Relaxed structures: Ti2WCo3Ge3

In Ti2WCo3Ge3, a fraction x of the Ge atoms was replaced by Al. Every composition used one cell of 9 atoms with 3 of these sites, and the atoms and the lattice relaxed.

Ti2WCo3Ge3 (Amm2), spin-polarized, relaxed in r2SCAN (doubtful):
{"group": "Amm2", "cell": {"a": 3.684, "b": 10.493, "c": 6.239}, "sites": [["Co", "2a", 0, 0, 0.7605], ["Co", "4d", 0, 0.1235, 0.1243], ["Ge", "2b", 0.5, 0, 0.0112], ["Ge", "4d", 0, 0.1672, 0.4973], ["Ti", "4e", 0.5, 0.2093, 0.7814], ["W", "2b", 0.5, 0, 0.4222]]}

Ti2WCo3AlGe2 (Pm), spin-polarized, relaxed in r2SCAN (doubtful):
{"group": "Pm", "cell": {"a": 6.125, "b": 3.675, "c": 6.15, "beta": 118.71}, "sites": [["Al", "1a", 0.3291, 0, 0.664], ["Co", "1a", 0.0005, 0, 0.2464], ["Co", "1a", 0.2472, 0, 0.0009], ["Co", "1a", 0.7607, 0, 0.7596], ["Ge", "1a", 0.6637, 0, 0.3291], ["Ge", "1b", 0.0116, 0.5, 0.011], ["Ti", "1b", 0.5724, 0.5, 0.993], ["Ti", "1b", 0.9908, 0.5, 0.5716], ["W", "1b", 0.4239, 0.5, 0.4246]]}

Ti2WCo3Al2Ge (Pm), relaxed in r2SCAN:
{"group": "Pm", "cell": {"a": 5.97, "b": 3.933, "c": 5.985, "beta": 119.89}, "sites": [["Al", "1a", 0.3295, 0, 0.6672], ["Al", "1b", 0.004, 0.5, 0.0032], ["Co", "1a", 0.2395, 0, 0.0039], ["Co", "1a", 0.7558, 0, 0.7528], ["Co", "1a", 0.9983, 0, 0.237], ["Ge", "1a", 0.666, 0, 0.3283], ["Ti", "1b", 0.5365, 0.5, 0.0006], ["Ti", "1b", 0.9986, 0.5, 0.5347], ["W", "1b", 0.4718, 0.5, 0.4724]]}

Ti2WCo3Al3 (Amm2), unstable to distortion according to a learned potential, relaxed in r2SCAN:
{"group": "Amm2", "cell": {"a": 3.981, "b": 10.327, "c": 5.975}, "sites": [["Al", "2b", 0.5, 0, 0.0035], ["Al", "4d", 0, 0.1682, 0.4978], ["Co", "2a", 0, 0, 0.7572], ["Co", "4d", 0, 0.1172, 0.118], ["Ti", "4e", 0.5, 0.2362, 0.7645], ["W", "2b", 0.5, 0, 0.4788]]}
